Hexagonal Pt3C from first principles

Pt3C was modelled from Pd3B (P6322) by replacing B by C, then replacing Pd by Pt.

Structure relaxed by r2SCAN in the program VASP. Relaxed separately: PBEsol (VASP) and the machine-learned potential PET-OMat-S.

Computing times, on virtual CPUs of a shared Intel Xeon server
Method | k-points | One run
r2SCAN (VASP) | 8×8×8 | 3.5 min on 1 CPU
PBEsol (VASP) | 8×8×8 | 98 s on 1 CPU
rSCAN (VASP) | 8×8×8 | 2.3 min on 2 CPUs
HSE06 (VASP) | 6×6×6 | 11 min on 16 CPUs
PET-OMat-S | n/a | under 1 s on 1 CPU
One run is the wall time to compute the 8-atom cell from scratch, at fixed geometry with those k-points, plus any analysis of its bands, orbitals and charges, which differs between methods. HSE06 (VASP) takes its exact exchange from every second k-point along each axis.

The formation energy's elemental references include diamond-cubic C. Optical values are for the mean permittivity over polarisations, from direct transitions, broadened by 0.1 eV or more, and lack excitons, local fields and phonons. They have a k-mesh of their own (12×12×12), which can leave them a few per cent off. Free electrons have Gaussian fillings of 0.2 eV here, and an assumed damping of 0.1 eV. In tests on known metals, the reflectance of orange or red light was typically 5 points off, but up to 30 in coloured ones such as copper and gold. In tests on known crystals, the index and extinction at 193 nm were typically 0.1 off, and at times 0.6.

data_Pt3C
_symmetry_space_group_name_H-M 'P6322'
_symmetry_Int_Tables_number 182
_cell_length_a 5.167
_cell_length_b 5.167
_cell_length_c 4.685
_cell_angle_alpha 90
_cell_angle_beta 90
_cell_angle_gamma 120
loop_
_atom_site_label
_atom_site_fract_x
_atom_site_fract_y
_atom_site_fract_z
C1 0.3333 0.6667 0.25
Pt1 0 0.3225 0

Property | r2SCAN | PBEsol | PET-OMat-S
Formation energy (eV/atom) | 0.371 | 0.373 | 0.357
Volume per atom (Å³) | 13.54 | 13.24 | 13.69
Reflectance at 589 nm (%) | 48.7 | 49.4 | n/a
Refractive index at 589 nm | 2.98 | 3.07 | n/a
Extinction coefficient at 193 nm | 1.98 | 2.00 | n/a
Bulk modulus (GPa) | n/a | n/a | 234

It has no band gap in r2SCAN, and the states at the Fermi level are mainly Pt d. It has none in HSE06 either. In GPAW, PBEsol gives a refractive index at 589 nm of 2.73 (while in VASP it gives 3.07). VdW-DF2 in the program VASP disagrees on the volume per atom, giving 15.10 Å³.

At 0 K, PBEsol finds no imaginary vibration at the zone centre. In r2SCAN it is unstable against its elements.